Relaxed structures: In4AlAs5

One point defect at a time was put into In4AlAs5: As vacancy (site 1 of 5); As vacancy (site 3 of 5). The perfect cell has 30 atoms. Its lattice was held, and the atoms relaxed.

In4AlAs5 (Cm), relaxed in r2SCAN (VASP):
{"group": "Cm", "cell": {"a": 14.105, "b": 4.256, "c": 10.423, "beta": 119.48}, "sites": [["Al", "2a", 0.4995, 0.5, 0.7505], ["As", "2a", 0.1024, 0.5, 0.3973], ["As", "2a", 0.1883, 0, 0.796], ["As", "2a", 0.3024, 0.5, 0.2035], ["As", "2a", 0.411, 0, 0.6187], ["As", "2a", 0.4958, 0.5, 0.984], ["In", "2a", 0.0975, 0.5, 0.1414], ["In", "2a", 0.2036, 0, 0.5528], ["In", "2a", 0.296, 0.5, 0.9465], ["In", "2a", 0.4034, 0, 0.3593]]}

A neutral As vacancy (site 1 of 5) in In4AlAs5 (Cm), 30-atom cell, relaxed in r2SCAN (VASP):
29
Lattice="-7.0526 -6.3844 0.0001 -7.0526 6.3844 0.0001 5.1292 0 -9.0736" pbc="T T T"
In -1.542 -4.428 -7.949
In -1.542 4.428 -7.949
In -1.211 0 -7.783
As -5.942 -2.086 -7.281
As -5.942 2.086 -7.281
As 1.362 0 -7.213
In -5.136 0 -5.881
In -5.189 -4.202 -5.831
In -5.189 4.202 -5.831
As -2.561 -4.229 -5.473
As -2.504 0 -5.477
As -2.561 4.229 -5.473
In -8.949 0 -4.096
In -1.938 -2.12 -4.008
In -1.938 2.12 -4.008
As -6.335 0 -3.49
As -6.368 -4.196 -3.42
As -6.368 4.196 -3.42
Al 1.493 0 -2.677
Al -5.699 -2.048 -2.189
Al -5.699 2.048 -2.189
As -10.374 0 -1.829
As -3.242 -1.972 -1.712
As -3.242 1.972 -1.712
In -9.695 -2.174 -0.473
In -9.695 2.174 -0.473
In -1.975 0 -0.159
As -7.057 -2.103 -0.135
As -7.057 2.103 -0.135

A neutral As vacancy (site 1 of 5) in In4AlAs5 (Cm), 30-atom cell, relaxed in PBE (VASP):
29
Lattice="-7.1409 -6.4643 0.0003 -7.1409 6.4643 0.0003 5.1938 0 -9.1857" pbc="T T T"
In -1.543 -4.505 -8.052
In -1.543 4.505 -8.052
In -1.237 0 -7.885
As -6.002 -2.115 -7.359
As -6.002 2.115 -7.359
As 1.365 0 -7.288
In -5.237 -4.259 -5.894
In -5.196 0 -5.946
In -5.237 4.259 -5.894
As -2.581 -4.29 -5.542
As -2.533 0 -5.545
As -2.581 4.29 -5.542
In -1.955 -2.148 -4.068
In -9.063 0 -4.135
In -1.955 2.148 -4.068
As -6.446 -4.249 -3.464
As -6.413 0 -3.526
As -6.446 4.249 -3.464
Al 1.509 0 -2.694
Al -5.78 -2.077 -2.216
Al -5.78 2.077 -2.216
As -3.294 -2.018 -1.751
As -10.502 0 -1.843
As -3.294 2.018 -1.751
In -9.814 -2.199 -0.47
In -9.814 2.199 -0.47
In -2.09 0 -0.199
As -7.142 -2.143 -0.135
As -7.142 2.143 -0.135

A neutral As vacancy (site 3 of 5) in In4AlAs5 (Cm), 30-atom cell, spin-polarized, relaxed in r2SCAN (VASP):
29
Lattice="-7.0526 -6.3844 0.0001 -7.0526 6.3844 0.0001 5.1292 0 -9.0736" pbc="T T T"
In -0.798 -4.256 -7.958
In -1.255 0.016 -7.771
In -1.255 4.24 -7.771
As -5.732 -1.98 -7.162
As 1.321 -0.148 -7.162
In -5.038 -4.256 -5.885
In -5.171 0.379 -5.835
In -5.171 3.877 -5.835
As -2.359 -4.256 -5.663
As -2.557 0.024 -5.457
As -2.557 4.232 -5.457
In -1.932 -2.179 -4.089
In -8.984 0.051 -4.088
In -1.866 2.128 -4.023
As -6.291 -4.256 -3.501
As -6.4 0.044 -3.471
As -6.4 4.212 -3.471
Al -5.771 -2.098 -2.305
Al -5.771 6.354 -2.305
Al -5.891 2.128 -2.176
As -3.352 -2.103 -1.844
As -10.405 -0.025 -1.844
As -3.404 2.128 -1.801
In -9.641 -2.146 -0.429
In -2.589 0.018 -0.429
In -9.98 2.128 -0.35
As -6.974 -2.12 -0.158
As 0.079 -0.008 -0.158
As -7.227 2.128 -0.061

A neutral As vacancy (site 3 of 5) in In4AlAs5 (Cm), 30-atom cell, spin-polarized, relaxed in PBE (VASP):
29
Lattice="-7.1409 -6.4643 0.0003 -7.1409 6.4643 0.0003 5.1938 0 -9.1857" pbc="T T T"
In -0.783 -4.31 -7.968
In -1.295 0.023 -7.901
In -1.295 4.286 -7.901
As -5.822 -2.095 -7.305
As 1.318 -0.06 -7.305
In -5.097 -4.31 -5.924
In -5.25 0.176 -5.917
In -5.25 4.133 -5.917
As -2.399 -4.31 -5.686
As -2.589 0.021 -5.544
As -2.589 4.288 -5.544
In -1.965 -2.197 -4.118
In -9.106 0.043 -4.118
In -1.897 2.155 -4.099
As -6.381 -4.31 -3.531
As -6.481 0.03 -3.505
As -6.481 4.28 -3.505
Al -5.837 -2.132 -2.311
Al -5.837 6.441 -2.311
Al -5.942 2.155 -2.231
As -3.435 2.155 -1.858
As -3.391 -2.147 -1.843
As -10.532 -0.008 -1.843
In -9.745 -2.183 -0.473
In -2.604 0.029 -0.473
In -10.092 2.155 -0.275
As -7.049 -6.445 -0.141
As -7.049 -2.174 -0.141
As -7.304 2.155 -0.103
